Relaxed structures: Al6AsSb5

One point defect at a time was put into Al6AsSb5: Sb-on-Al antisite (site 3 of 6); As-on-Al antisite (site 5 of 6); As-on-Sb antisite (site 5 of 5). The perfect cell has 48 atoms. Its lattice was held, and the atoms relaxed.

Al6AsSb5 (Cm), relaxed in HSE06:
{"group": "Cm", "cell": {"a": 18.732, "b": 4.308, "c": 8.62, "beta": 103.32}, "sites": [["Al", "2a", 0.0005, 0, 0.999], ["Al", "2a", 0.1645, 0.5, 0.3353], ["Al", "2a", 0.1689, 0.5, 0.8316], ["Al", "2a", 0.3369, 0, 0.1816], ["Al", "2a", 0.3381, 0, 0.6559], ["Al", "2a", 0.4915, 0.5, 0.4967], ["As", "2a", 0.417, 0, 0.4585], ["Sb", "2a", 0.0797, 0, 0.2949], ["Sb", "2a", 0.0827, 0, 0.7862], ["Sb", "2a", 0.2509, 0.5, 0.1303], ["Sb", "2a", 0.2533, 0.5, 0.622], ["Sb", "2a", 0.416, 0, 0.958]]}

A neutral Sb-on-Al antisite (site 3 of 6) in Al6AsSb5 (Cm), 48-atom cell, relaxed in HSE06:
48
Lattice="9.3661 6.4613 -0.0082 7.387 -2.1538 8.3812 1.9791 -8.6151 -8.3894" pbc="T T T"
Sb 6.419 -6.467 -7.312
Al 7.906 -4.31 -6.879
Sb 12.263 -2.157 -5.931
Al 4.386 -6.459 -5.628
As 8.893 -4.313 -4.585
As 8.906 -0.031 -4.521
Al 10.198 -2.182 -4.265
Al 10.203 -6.464 -4.243
Sb 5.652 -6.463 -3.33
Sb 5.491 -2.158 -3.182
Al 7.056 -8.649 -2.902
Al 7.058 -4.277 -2.906
Al 7.012 -0.004 -2.895
Sb 11.176 2.341 -1.87
Sb 11.334 -6.479 -1.814
Sb 11.215 -2.339 -1.836
Al 12.877 -4.354 -1.421
Al 3.491 -2.117 -1.429
Sb 12.871 0.01 -1.38
Sb 7.879 -8.617 -0.357
Sb 7.854 -4.32 -0.354
Sb 7.867 -0.005 -0.36
Sb 7.849 4.329 -0.355
Al 9.378 -6.46 -0.025
Al 9.34 -2.168 0.005
Al 9.327 2.171 -0.004
Sb 13.799 -4.307 1.082
Sb 4.425 -2.151 1.071
Sb 13.941 -0.011 1.381
Al 5.967 -4.261 1.546
Al 5.944 -0.005 1.516
Al 15.363 -2.202 1.552
Sb 10.265 -6.458 2.459
Sb 10.29 -2.153 2.465
Sb 10.282 2.149 2.456
Al 11.779 -4.31 2.799
Al 11.783 4.305 2.795
Al 11.775 -0.002 2.864
As 6.91 -4.252 3.838
As 6.928 -0.01 3.824
Al 17.531 0.025 4.086
Al 8.252 -2.139 4.167
Sb 12.882 0.004 5.245
Sb 12.88 4.306 5.198
Al 14.409 2.159 5.483
Sb 9.367 -2.127 6.592
Al 10.886 0.004 6.98
Al 7.403 -2.156 8.369

A neutral Sb-on-Al antisite (site 3 of 6) in Al6AsSb5 (Cm), 48-atom cell, relaxed in PBEsol (doubtful: it relaxed to a cell whose proportions differ from the given one's by over 8%):
48
Lattice="9.3492 6.4463 -0.0128 7.3695 -2.1488 8.3671 1.9797 -8.595 -8.3798" pbc="T T T"
Sb 6.408 -6.451 -7.3
Al 7.898 -4.301 -6.871
Sb 12.24 -2.151 -5.927
Al 4.378 -6.442 -5.618
As 8.888 -4.301 -4.583
As 8.89 -0.031 -4.522
Al 10.181 -2.173 -4.263
Al 10.181 -6.449 -4.243
Sb 5.652 -6.445 -3.327
Sb 5.485 -2.155 -3.181
Al 7.05 -8.63 -2.903
Al 7.058 -4.263 -2.908
Al 7.002 -0.004 -2.899
Sb 11.155 2.33 -1.877
Sb 11.317 -6.464 -1.821
Sb 11.196 -2.333 -1.836
Al 12.861 -4.344 -1.426
Al 3.488 -2.116 -1.432
Sb 12.856 0.011 -1.381
Sb 7.864 -8.598 -0.361
Sb 7.84 -4.31 -0.36
Sb 7.844 -0.004 -0.364
Sb 7.833 4.319 -0.361
Al 9.365 -6.445 -0.032
Al 9.322 -2.159 0.003
Al 0.02 -0.003 -0.013
Al 9.309 2.164 -0.009
Sb 13.771 -4.3 1.075
Sb 4.411 -2.145 1.067
Sb 13.913 -0.011 1.372
Al 5.957 -4.246 1.539
Al 15.336 -2.202 1.54
Al 5.93 -0.005 1.515
Sb 10.238 -6.443 2.454
Sb 10.264 -2.148 2.46
Sb 10.255 2.144 2.45
Al 11.753 -4.301 2.791
Al 11.757 4.294 2.788
Al 11.745 -0.002 2.855
As 6.898 -4.242 3.827
As 6.915 -0.009 3.815
Al 17.487 0.023 4.066
Al 8.231 -2.133 4.16
Sb 12.859 0.005 5.23
Sb 12.857 4.296 5.185
Al 14.386 2.154 5.464
Sb 9.349 -2.124 6.577
Al 10.868 0.003 6.968

A neutral Sb-on-Al antisite (site 3 of 6) in Al6AsSb5 (Cm), 48-atom cell, relaxed in r2SCAN:
48
Lattice="9.381 6.4667 -0.0058 7.4009 -2.1556 8.3909 1.9801 -8.6223 -8.3966" pbc="T T T"
Sb 6.428 -6.472 -7.319
Al 7.918 -4.313 -6.881
Sb 12.28 -2.157 -5.932
Al 4.393 -6.464 -5.632
As 8.908 -4.316 -4.588
As 8.918 -0.03 -4.524
Al 10.21 -2.182 -4.267
Al 10.215 -6.47 -4.245
Sb 5.671 -6.468 -3.339
Sb 5.501 -2.16 -3.183
Al 7.07 -8.656 -2.906
Al 7.073 -4.28 -2.91
Al 7.026 -0.005 -2.897
Sb 11.192 2.347 -1.865
Sb 11.351 -6.486 -1.813
Sb 11.225 -2.347 -1.836
Al 12.896 -4.358 -1.42
Al 3.498 -2.117 -1.429
Sb 12.894 0.008 -1.381
Sb 7.89 -8.625 -0.356
Sb 7.864 -4.325 -0.353
Sb 7.879 -0.005 -0.357
Sb 7.861 4.333 -0.353
Al 9.392 -6.466 -0.022
Al 9.353 -2.171 0.009
Al 9.341 2.173 0
Sb 13.821 -4.31 1.086
Sb 4.433 -2.153 1.075
Sb 13.96 -0.01 1.385
Al 5.954 -0.005 1.522
Al 5.977 -4.265 1.552
Al 15.386 -2.202 1.56
Sb 10.281 -6.464 2.466
Sb 10.305 -2.156 2.471
Sb 10.297 2.151 2.463
Al 11.799 -4.314 2.805
Al 11.801 4.309 2.802
Al 11.792 -0.002 2.87
As 6.921 -4.257 3.843
As 6.941 -0.011 3.828
Al 17.561 0.025 4.098
Al 8.263 -2.142 4.172
Sb 12.902 4.311 5.207
Sb 12.906 0.004 5.252
Al 14.435 2.162 5.49
Sb 9.382 -2.129 6.598
Al 10.906 0.003 6.988
Al 7.417 -2.156 8.379

A neutral Sb-on-Al antisite (site 3 of 6) in Al6AsSb5 (Cm), 48-atom cell, relaxed in r2SCAN+D4:
48
Lattice="9.339 6.4474 -0.0087 7.3651 -2.1491 8.3633 1.9739 -8.5965 -8.3719" pbc="T T T"
Sb 6.401 -6.453 -7.297
Al 7.885 -4.3 -6.862
Sb 12.225 -2.151 -5.918
Al 4.372 -6.444 -5.616
As 8.871 -4.303 -4.577
As 8.881 -0.031 -4.512
Al 10.166 -2.176 -4.257
Al 10.169 -6.45 -4.236
Sb 5.645 -6.449 -3.33
Sb 5.478 -2.154 -3.176
Al 7.04 -8.631 -2.899
Al 7.043 -4.267 -2.904
Al 6.996 -0.005 -2.891
Sb 11.141 2.341 -1.867
Sb 11.301 -6.466 -1.813
Sb 11.179 -2.339 -1.834
Al 12.842 -4.345 -1.419
Al 3.484 -2.111 -1.427
Sb 12.838 0.01 -1.377
Sb 7.854 -8.599 -0.357
Sb 7.829 -4.311 -0.355
Sb 7.842 -0.005 -0.359
Sb 7.825 4.32 -0.355
Al 9.35 -6.446 -0.026
Al 9.313 -2.163 0.006
Al 9.3 2.165 -0.003
Sb 13.758 -4.298 1.079
Sb 4.412 -2.146 1.069
Sb 13.901 -0.01 1.383
Al 5.95 -4.251 1.545
Al 5.927 -0.005 1.516
Al 15.319 -2.198 1.55
Sb 10.231 -6.444 2.455
Sb 10.257 -2.149 2.46
Sb 10.249 2.144 2.452
Al 11.744 -4.302 2.793
Al 11.747 4.296 2.79
Al 11.737 -0.002 2.859
As 6.891 -4.243 3.829
As 6.909 -0.011 3.815
Al 17.477 0.024 4.077
Al 8.223 -2.135 4.157
Sb 12.848 0.004 5.234
Sb 12.844 4.297 5.186
Al 14.371 2.155 5.468
Sb 9.339 -2.122 6.575
Al 10.856 0.004 6.964
Al 7.382 -2.151 8.351

A neutral As-on-Al antisite (site 5 of 6) in Al6AsSb5 (Cm), 48-atom cell, relaxed in HSE06:
48
Lattice="9.3661 6.4613 -0.0082 7.387 -2.1538 8.3812 1.9791 -8.6151 -8.3894" pbc="T T T"
Sb 6.476 -6.459 -7.275
Al 7.938 -4.249 -6.871
Sb 12.263 -2.123 -5.919
Al 4.432 -6.452 -5.583
As 8.863 -4.063 -4.575
As 8.859 0.064 -4.563
As 10.13 -6.475 -4.216
Al 10.191 -2.021 -4.248
Sb 5.548 -6.45 -3.185
Sb 5.463 -2.143 -3.17
Al 7.033 -8.647 -2.907
Al 7.034 -4.252 -2.915
Al 7.012 -0.007 -2.889
Sb 11.391 -6.479 -1.778
Sb 11.338 -2.119 -1.828
Sb 11.323 2.138 -1.785
Al 12.852 -4.269 -1.45
Al 3.471 -2.165 -1.408
Al 12.894 0.009 -1.438
Sb 7.87 -8.619 -0.366
Sb 7.881 -4.297 -0.373
Sb 7.865 -0.021 -0.352
Sb 7.884 4.318 -0.353
Al 9.364 -6.463 -0.036
Al 9.395 -2.153 -0.021
Al 0.021 0.009 -0.001
Al 9.344 2.141 0.006
Sb 13.787 -4.288 1.05
Sb 4.41 -2.182 1.088
Sb 13.791 0.012 1.077
Al 5.955 -4.314 1.513
Al 15.304 -2.14 1.497
Al 5.948 -0.058 1.532
Sb 10.285 -6.468 2.45
Sb 10.272 -2.175 2.466
Sb 10.289 2.144 2.502
Al 11.789 -4.314 2.792
Al 11.783 -0.036 2.829
Al 11.771 4.334 2.829
As 6.896 -4.37 3.835
As 6.889 -0.236 3.827
Al 8.223 -2.277 4.161
Al 17.592 -0.006 4.151
Sb 12.89 -0.005 5.22
Sb 12.88 4.296 5.215
Al 14.411 2.146 5.495
Sb 9.357 -2.161 6.589
Al 10.919 -0.04 6.989

A neutral As-on-Al antisite (site 5 of 6) in Al6AsSb5 (Cm), 48-atom cell, relaxed in PBEsol (doubtful: it relaxed to a cell whose proportions differ from the given one's by over 8%):
48
Lattice="9.3492 6.4463 -0.0128 7.3695 -2.1488 8.3671 1.9797 -8.595 -8.3798" pbc="T T T"
Sb 6.465 -6.444 -7.269
Al 7.927 -4.244 -6.868
Sb 12.24 -2.118 -5.916
Al 4.424 -6.436 -5.577
As 8.853 -4.07 -4.574
As 8.846 0.06 -4.562
As 10.108 -6.454 -4.214
Al 10.174 -2.021 -4.247
Sb 5.54 -6.435 -3.183
Sb 5.457 -2.139 -3.169
Al 7.025 -8.624 -2.908
Al 7.025 -4.246 -2.915
Al 7.005 -0.008 -2.891
Sb 11.375 -6.463 -1.776
Sb 11.32 -2.114 -1.834
Sb 11.303 2.131 -1.789
Al 12.834 -4.26 -1.454
Al 3.467 -2.16 -1.409
Al 12.875 0.008 -1.443
Sb 7.851 -8.598 -0.368
Sb 7.864 -4.287 -0.376
Sb 7.846 -0.021 -0.356
Sb 7.869 4.308 -0.358
Al 9.349 -6.448 -0.04
Al 9.38 -2.147 -0.028
Al 0.022 0.01 -0.003
Al 9.329 2.135 0.002
Sb 13.76 -4.28 1.044
Sb 4.4 -2.177 1.086
Sb 13.762 0.013 1.07
Al 5.945 -4.303 1.51
Al 15.275 -2.135 1.49
Al 5.935 -0.056 1.528
Sb 10.26 -6.454 2.446
Sb 10.248 -2.169 2.459
Sb 10.268 2.142 2.492
Al 11.764 -4.304 2.784
Al 11.757 -0.033 2.82
Al 11.747 4.324 2.82
As 6.885 -4.359 3.826
As 6.876 -0.221 3.817
Al 17.555 -0.009 4.139
Al 8.203 -2.268 4.151
Sb 12.867 -0.005 5.206
Sb 12.859 4.287 5.201
Al 14.387 2.141 5.478
Sb 9.337 -2.154 6.573
Al 10.9 -0.038 6.974

A neutral As-on-Al antisite (site 5 of 6) in Al6AsSb5 (Cm), 48-atom cell, relaxed in r2SCAN:
48
Lattice="9.381 6.4667 -0.0058 7.4009 -2.1556 8.3909 1.9801 -8.6223 -8.3966" pbc="T T T"
Sb 6.484 -6.465 -7.279
Al 7.949 -4.254 -6.875
Sb 12.281 -2.125 -5.921
Al 4.436 -6.457 -5.586
As 8.866 -4.059 -4.579
As 8.874 0.062 -4.564
As 10.145 -6.478 -4.216
Al 10.205 -2.025 -4.25
Sb 5.557 -6.456 -3.187
Sb 5.472 -2.143 -3.171
Al 7.044 -8.656 -2.908
Al 7.044 -4.256 -2.916
Al 7.026 -0.006 -2.892
Sb 11.412 -6.483 -1.769
Sb 11.355 -2.121 -1.828
Sb 11.34 2.14 -1.787
Al 12.874 -4.273 -1.446
Al 3.475 -2.166 -1.41
Al 12.914 0.008 -1.437
Sb 7.883 -8.626 -0.364
Sb 7.893 -4.301 -0.37
Sb 7.878 -0.02 -0.351
Sb 7.897 4.322 -0.352
Al 9.379 -6.468 -0.031
Al 9.411 -2.154 -0.018
Al 0.022 0.009 -0.001
Al 9.36 2.144 0.008
Sb 13.81 -4.291 1.057
Sb 4.418 -2.184 1.088
Sb 13.814 0.011 1.081
Al 5.966 -4.318 1.518
Al 15.331 -2.141 1.506
Al 5.959 -0.059 1.535
Sb 10.301 -6.473 2.457
Sb 10.288 -2.176 2.472
Sb 10.311 2.148 2.502
Al 11.808 -4.317 2.799
Al 11.803 -0.035 2.834
Al 11.792 4.338 2.834
As 6.909 -4.373 3.84
As 6.89 -0.244 3.829
Al 8.234 -2.277 4.165
Al 17.617 -0.007 4.158
Sb 12.913 -0.006 5.227
Sb 12.902 4.299 5.223
Al 14.437 2.147 5.501
Sb 9.373 -2.162 6.596
Al 10.94 -0.039 6.999

A neutral As-on-Al antisite (site 5 of 6) in Al6AsSb5 (Cm), 48-atom cell, relaxed in r2SCAN+D4:
48
Lattice="9.339 6.4474 -0.0087 7.3651 -2.1491 8.3633 1.9739 -8.5965 -8.3719" pbc="T T T"
Sb 6.46 -6.445 -7.258
Al 7.918 -4.24 -6.856
Sb 12.228 -2.117 -5.907
Al 4.42 -6.437 -5.57
As 8.832 -4.043 -4.568
As 8.835 0.064 -4.554
As 10.091 -6.46 -4.206
Al 10.161 -2.014 -4.24
Sb 5.537 -6.436 -3.179
Sb 5.449 -2.138 -3.163
Al 7.015 -8.63 -2.902
Al 7.017 -4.243 -2.91
Al 6.995 -0.007 -2.886
Sb 11.36 -6.465 -1.77
Sb 11.306 -2.113 -1.827
Sb 11.29 2.132 -1.785
Al 12.815 -4.26 -1.447
Al 3.461 -2.16 -1.406
Al 12.86 0.009 -1.437
Sb 7.846 -8.6 -0.365
Sb 7.857 -4.288 -0.372
Sb 7.841 -0.021 -0.353
Sb 7.862 4.309 -0.354
Al 9.337 -6.449 -0.035
Al 9.37 -2.148 -0.022
Al 0.022 0.01 -0.002
Al 9.317 2.136 0.005
Sb 13.747 -4.279 1.047
Sb 4.396 -2.179 1.085
Sb 13.75 0.012 1.075
Al 5.939 -4.305 1.513
Al 15.26 -2.134 1.496
Al 5.931 -0.06 1.53
Sb 10.253 -6.455 2.447
Sb 10.241 -2.17 2.461
Sb 10.256 2.141 2.495
Al 11.754 -4.305 2.787
Al 11.746 -0.034 2.823
Al 11.735 4.324 2.823
As 6.878 -4.362 3.826
As 6.861 -0.246 3.815
Al 17.536 -0.007 4.141
Al 8.197 -2.274 4.151
Sb 12.854 -0.005 5.207
Sb 12.843 4.286 5.203
Al 14.372 2.141 5.48
Sb 9.33 -2.155 6.573
Al 10.89 -0.039 6.975

A neutral As-on-Sb antisite (site 5 of 5) in Al6AsSb5 (Cm), 48-atom cell, relaxed in HSE06:
48
Lattice="9.3661 6.4613 -0.0082 7.387 -2.1538 8.3812 1.9791 -8.6151 -8.3894" pbc="T T T"
As 6.431 -6.462 -7.294
Al 7.856 -4.422 -6.89
Sb 12.291 -2.131 -5.937
Al 4.515 -6.463 -5.676
As 8.877 -4.33 -4.575
As 8.883 -0.002 -4.555
Al 10.21 -2.156 -4.255
Al 10.212 -6.474 -4.216
Sb 5.499 -6.459 -3.21
Sb 5.494 -2.152 -3.176
Al 7.014 -8.611 -2.892
Al 7.022 -4.308 -2.898
Al 7.016 0.005 -2.892
Sb 11.361 -6.486 -1.778
Sb 11.318 -2.155 -1.807
Sb 11.339 2.155 -1.805
Al 12.855 -4.308 -1.42
Al 3.49 -2.145 -1.419
Al 12.861 -0.003 -1.443
Sb 7.877 -8.616 -0.359
Sb 7.875 -4.306 -0.359
Sb 7.844 0.02 -0.348
Sb 7.847 4.286 -0.346
Al 9.381 -6.459 -0.014
Al 9.354 -2.138 -0.01
Al 9.377 2.151 -0.018
Al 9.358 6.445 -0.007
Sb 13.809 -4.346 1.082
Sb 4.44 -2.116 1.086
Sb 13.806 0.001 1.081
Al 5.952 -4.288 1.52
Al 15.315 -2.17 1.505
Al 5.872 0.111 1.495
Sb 10.316 -6.487 2.453
Sb 10.277 -2.15 2.465
Sb 10.278 2.153 2.466
Al 11.783 -4.308 2.799
Al 11.783 0.002 2.824
Al 11.784 4.308 2.801
As 6.919 -4.305 3.842
As 6.878 0.023 3.813
Al 17.612 -0.012 4.139
Al 8.223 -2.128 4.158
Sb 12.864 -0.001 5.249
Sb 12.88 4.306 5.208
Al 14.406 2.147 5.49
Sb 9.36 -2.129 6.609
Al 10.931 -0.005 7.111

A neutral As-on-Sb antisite (site 5 of 5) in Al6AsSb5 (Cm), 48-atom cell, relaxed in PBEsol (doubtful: it relaxed to a cell whose proportions differ from the given one's by over 8%):
48
Lattice="9.3492 6.4463 -0.0128 7.3695 -2.1488 8.3671 1.9797 -8.595 -8.3798" pbc="T T T"
As 6.422 -6.447 -7.286
Al 7.844 -4.415 -6.882
Sb 12.269 -2.124 -5.933
Al 4.511 -6.448 -5.673
As 8.867 -4.32 -4.575
As 8.872 -0.002 -4.554
Al 10.19 -2.151 -4.257
Al 10.193 -6.46 -4.215
Sb 5.492 -6.444 -3.21
Sb 5.488 -2.147 -3.175
Al 7.007 -8.591 -2.894
Al 7.015 -4.298 -2.9
Al 7.008 0.005 -2.895
Sb 11.345 -6.472 -1.783
Sb 11.298 -2.15 -1.813
Sb 11.32 2.151 -1.811
Al 12.836 -4.298 -1.425
Al 3.487 -2.138 -1.42
Al 12.842 -0.004 -1.449
Sb 7.86 -8.595 -0.362
Sb 7.857 -4.297 -0.363
Sb 7.824 0.02 -0.351
Sb 7.827 4.276 -0.349
Al 9.366 -6.444 -0.02
Al 9.337 -2.133 -0.016
Al 9.36 2.146 -0.024
Al 9.341 6.429 -0.012
Sb 13.783 -4.337 1.076
Sb 4.429 -2.11 1.084
Sb 13.778 0.001 1.075
Al 5.941 -4.277 1.518
Al 15.287 -2.165 1.498
Al 5.859 0.113 1.493
Sb 10.293 -6.474 2.447
Sb 10.252 -2.146 2.458
Sb 10.253 2.148 2.459
Al 11.758 -4.299 2.791
Al 11.758 0.002 2.817
Al 11.758 4.298 2.793
As 6.908 -4.295 3.834
As 6.865 0.023 3.803
Al 8.202 -2.121 4.148
Al 17.576 -0.012 4.124
Sb 12.838 -0.001 5.237
Sb 12.857 4.296 5.195
Al 14.382 2.141 5.474
Sb 9.34 -2.122 6.594
Al 10.912 -0.006 7.101

A neutral As-on-Sb antisite (site 5 of 5) in Al6AsSb5 (Cm), 48-atom cell, relaxed in r2SCAN:
48
Lattice="9.381 6.4667 -0.0058 7.4009 -2.1556 8.3909 1.9801 -8.6223 -8.3966" pbc="T T T"
As 6.44 -6.468 -7.297
Al 7.866 -4.428 -6.892
Sb 12.308 -2.133 -5.939
Al 4.523 -6.469 -5.682
As 8.89 -4.335 -4.578
As 8.896 -0.002 -4.557
Al 10.222 -2.157 -4.258
Al 10.224 -6.48 -4.219
Sb 5.508 -6.465 -3.213
Sb 5.503 -2.154 -3.178
Al 7.026 -8.618 -2.895
Al 7.034 -4.312 -2.901
Al 7.028 0.005 -2.895
Sb 11.379 -6.492 -1.777
Sb 11.335 -2.157 -1.807
Sb 11.356 2.158 -1.805
Al 12.876 -4.312 -1.418
Al 3.495 -2.146 -1.419
Al 12.882 -0.003 -1.442
Sb 7.888 -8.623 -0.357
Sb 7.887 -4.31 -0.358
Sb 7.855 0.02 -0.346
Sb 7.858 4.289 -0.344
Al 9.396 -6.465 -0.011
Al 9.369 -2.14 -0.007
Al 9.391 2.153 -0.015
Al 9.372 6.45 -0.005
Sb 13.832 -4.35 1.087
Sb 4.448 -2.117 1.089
Sb 13.828 0.001 1.087
Al 5.963 -4.291 1.525
Al 15.341 -2.172 1.514
Al 5.881 0.114 1.5
Sb 10.332 -6.493 2.458
Sb 10.292 -2.152 2.47
Sb 10.294 2.155 2.472
Al 11.801 -4.312 2.806
Al 11.802 0.002 2.831
Al 11.803 4.312 2.807
As 6.931 -4.309 3.847
As 6.89 0.023 3.818
Al 17.639 -0.012 4.146
Al 8.234 -2.129 4.163
Sb 12.904 4.31 5.216
Sb 12.887 -0.001 5.258
Al 14.433 2.148 5.497
Sb 9.376 -2.13 6.617
Al 10.953 -0.005 7.124

A neutral As-on-Sb antisite (site 5 of 5) in Al6AsSb5 (Cm), 48-atom cell, relaxed in r2SCAN+D4:
48
Lattice="9.339 6.4474 -0.0087 7.3651 -2.1491 8.3633 1.9739 -8.5965 -8.3719" pbc="T T T"
As 6.413 -6.448 -7.277
Al 7.833 -4.416 -6.873
Sb 12.254 -2.126 -5.924
Al 4.504 -6.449 -5.666
As 8.853 -4.321 -4.568
As 8.859 -0.002 -4.546
Al 10.179 -6.46 -4.208
Al 10.176 -2.151 -4.249
Sb 5.485 -6.445 -3.205
Sb 5.481 -2.147 -3.17
Al 6.997 -8.592 -2.889
Al 7.005 -4.299 -2.895
Al 6.999 0.005 -2.889
Sb 11.33 -6.473 -1.776
Sb 11.285 -2.15 -1.806
Sb 11.306 2.151 -1.804
Al 12.82 -4.299 -1.418
Al 3.481 -2.139 -1.416
Al 12.825 -0.003 -1.441
Sb 7.852 -8.597 -0.359
Sb 7.851 -4.298 -0.36
Sb 7.819 0.02 -0.347
Sb 7.822 4.277 -0.345
Al 9.354 -6.445 -0.015
Al 9.327 -2.133 -0.011
Al 9.35 2.147 -0.018
Al 9.33 6.431 -0.008
Sb 13.77 -4.338 1.08
Sb 4.427 -2.11 1.085
Sb 13.765 0.001 1.079
Al 5.936 -4.278 1.52
Al 15.272 -2.165 1.505
Al 5.854 0.114 1.495
Sb 10.284 -6.474 2.448
Sb 10.244 -2.146 2.46
Sb 10.245 2.149 2.462
Al 11.747 -4.299 2.794
Al 11.747 0.002 2.819
Al 11.748 4.299 2.795
As 6.9 -4.296 3.833
As 6.859 0.023 3.803
Al 8.194 -2.122 4.148
Al 17.557 -0.012 4.128
Sb 12.827 -0.001 5.238
Sb 12.845 4.297 5.196
Al 14.368 2.142 5.476
Sb 9.333 -2.123 6.593
Al 10.903 -0.005 7.101
